Relaxed structures: Co2Al3

Biaxial strain was applied to Co2Al3 in the (11-20) plane. Positive strain is tensile. The atoms and the rest of the lattice relaxed, so that the only stress is the imposed one.

Co2Al3 (P-3m1), -2% biaxial strain in the (11-20) plane, relaxed in r2SCAN (VASP):
{"group": "C2/m", "cell": {"a": 6.769, "b": 4.039, "c": 4.737, "beta": 90.0}, "sites": [["Al", "2a", 0, 0, 0], ["Al", "4i", 0.1695, 0.5, 0.3554], ["Co", "4i", 0.1658, 0.5, 0.8575]]}

Co2Al3 (P-3m1), -2% biaxial strain in the (11-20) plane, relaxed in PBEsol (VASP):
{"group": "C2/m", "cell": {"a": 6.767, "b": 4.041, "c": 4.738, "beta": 90.0}, "sites": [["Al", "2a", 0, 0, 0], ["Al", "4i", 0.1697, 0.5, 0.3558], ["Co", "4i", 0.1656, 0.5, 0.8581]]}

Co2Al3 (P-3m1), -1% biaxial strain in the (11-20) plane, relaxed in r2SCAN (VASP):
{"group": "C2/m", "cell": {"a": 6.838, "b": 4.014, "c": 4.786, "beta": 90.0}, "sites": [["Al", "2a", 0, 0, 0], ["Al", "4i", 0.1681, 0.5, 0.3549], ["Co", "4i", 0.1662, 0.5, 0.8576]]}

Co2Al3 (P-3m1), -1% biaxial strain in the (11-20) plane, relaxed in PBEsol (VASP):
{"group": "C2/m", "cell": {"a": 6.836, "b": 4.014, "c": 4.786, "beta": 90.0}, "sites": [["Al", "2a", 0, 0, 0], ["Al", "4i", 0.1682, 0.5, 0.3553], ["Co", "4i", 0.1661, 0.5, 0.8582]]}

Co2Al3 (P-3m1), +1% biaxial strain in the (11-20) plane, relaxed in r2SCAN (VASP):
{"group": "C2/m", "cell": {"a": 6.976, "b": 3.961, "c": 4.882, "beta": 90.0}, "sites": [["Al", "2a", 0, 0, 0], ["Al", "4i", 0.1653, 0.5, 0.3541], ["Co", "4i", 0.1671, 0.5, 0.8577]]}

Co2Al3 (P-3m1), +1% biaxial strain in the (11-20) plane, relaxed in PBEsol (VASP):
{"group": "C2/m", "cell": {"a": 6.974, "b": 3.958, "c": 4.883, "beta": 90.0}, "sites": [["Al", "2a", 0, 0, 0], ["Al", "4i", 0.1652, 0.5, 0.3545], ["Co", "4i", 0.1672, 0.5, 0.8583]]}

Co2Al3 (P-3m1), +2% biaxial strain in the (11-20) plane, relaxed in r2SCAN (VASP):
{"group": "C2/m", "cell": {"a": 7.045, "b": 3.933, "c": 4.931, "beta": 90.0}, "sites": [["Al", "2a", 0, 0, 0], ["Al", "4i", 0.1639, 0.5, 0.3537], ["Co", "4i", 0.1676, 0.5, 0.8578]]}

Co2Al3 (P-3m1), +2% biaxial strain in the (11-20) plane, relaxed in PBEsol (VASP):
{"group": "C2/m", "cell": {"a": 7.043, "b": 3.929, "c": 4.931, "beta": 90.0}, "sites": [["Al", "2a", 0, 0, 0], ["Al", "4i", 0.1637, 0.5, 0.3542], ["Co", "4i", 0.1679, 0.5, 0.8584]]}

Co2Al3 (P-3m1), +2% biaxial strain in the (11-20) plane, other dimensions held, relaxed in r2SCAN (VASP):
{"group": "C2/m", "cell": {"a": 7.045, "b": 3.988, "c": 4.931, "beta": 90.0}, "sites": [["Al", "2a", 0, 0, 0], ["Al", "4i", 0.1651, 0.5, 0.3535], ["Co", "4i", 0.1672, 0.5, 0.8583]]}

Co2Al3 (P-3m1), +2% biaxial strain in the (11-20) plane, other dimensions held, relaxed in PBEsol (VASP):
{"group": "C2/m", "cell": {"a": 7.043, "b": 3.987, "c": 4.931, "beta": 90.0}, "sites": [["Al", "2a", 0, 0, 0], ["Al", "4i", 0.165, 0.5, 0.354], ["Co", "4i", 0.1674, 0.5, 0.8589]]}
